Trigonal Co3Pd2Pt3 from first principles

This crystal was derived from Co3Pd2Ni3 (P3m1; itself made from Ni by substitution) by replacing Ni by Pt.

PBEsol: plane-wave DFT (our DFT code), gave the structure
HSE06: hybrid DFT (our DFT code), at the PBEsol geometry
MACE-MPA-0: machine-learned potential, relaxed for itself
r2SCAN: meta-GGA DFT (VASP), at the PBEsol geometry

Computing times, on virtual CPUs of a shared AMD EPYC server
Method | k-points | One run
PBEsol (our DFT code) | 16×16×2 | 1.7 min on 1 CPU
r2SCAN (VASP) | 16×16×2 | not given
TM (VASP) | 16×16×2 | not given
HSE03 (our DFT code) | 13×13×2 | 1.9 min on 12 CPUs
HSE06 (our DFT code) | 13×13×2 | 2.7 min on 12 CPUs
MACE-MPA-0 | n/a | under 1 s on 1 CPU
PBEsol+DMFT (w2dynamics) | 16×16×2 | not given
One run is the wall time to compute the 8-atom cell from scratch, at fixed geometry with those k-points, plus any analysis of its bands, orbitals and charges, which differs between methods. DMFT's k-points and times are for primitive cells, which can have fewer atoms, and one run covers its bands and all the iterations of its loop.

HSE06 tends to make a metal's bands too wide and its moments too large, so a GGA is often nearer to measurement. The density of states is a broadened average over interpolated bands, and can be 20% or more from the value at the Fermi level itself. Bulk Co3Pd2Pt3 was computed with parallel spins. At its relaxed geometry under PBEsol, the lower of two antiparallel starts ends within 15 meV per magnetic atom, so the true order is left open.

Property | Method and value
Spin moment per atom (μB) | PBEsol gives 0.93, HSE06 gives 1.02, r2SCAN gives 0.97
Volume per atom (Å³) | PBEsol gives 13.49, MACE-MPA-0 gives 14.17
Bulk modulus (GPa) | MACE-MPA-0 gives 201
Density of states at E_F (states/eV per atom) | PBEsol gives 1.04, HSE06 gives 0.52, r2SCAN gives 0.90

It has no band gap in PBEsol, and the states at the Fermi level are mainly Co d and Pt d. It has none in HSE03 or HSE06 either. Dynamical mean-field theory (PBEsol+DMFT in w2dynamics; U = 7.3 eV and J = 0.88 eV on Co d; U = 5.1 eV and J = 0.7 eV on Pd d) describes the paramagnet at 600 K. Such results depend on U and J. The paramagnet is a metal whose quasiparticles are damped, so its mass enhancement is rough. It has a mass enhancement of 3.5 and unscreened d moments of up to 1.6 μB.

At 0 K, MACE-MPA-0 finds no imaginary vibration at the zone centre.

The crystal is trigonal, P3m1 (No. 156), with a = 2.693 Å, c = 17.191 Å. Its sites are Co 1a (0, 0, 0.0633), 1a (0, 0, 0.3054), 1a (0, 0, 0.8191); Pt 1b (1/3, 2/3, 0.4250), 1b (1/3, 2/3, 0.6994), 1b (1/3, 2/3, 0.9415); Pd 1b (1/3, 2/3, 0.1842), 1a (0, 0, 0.5622).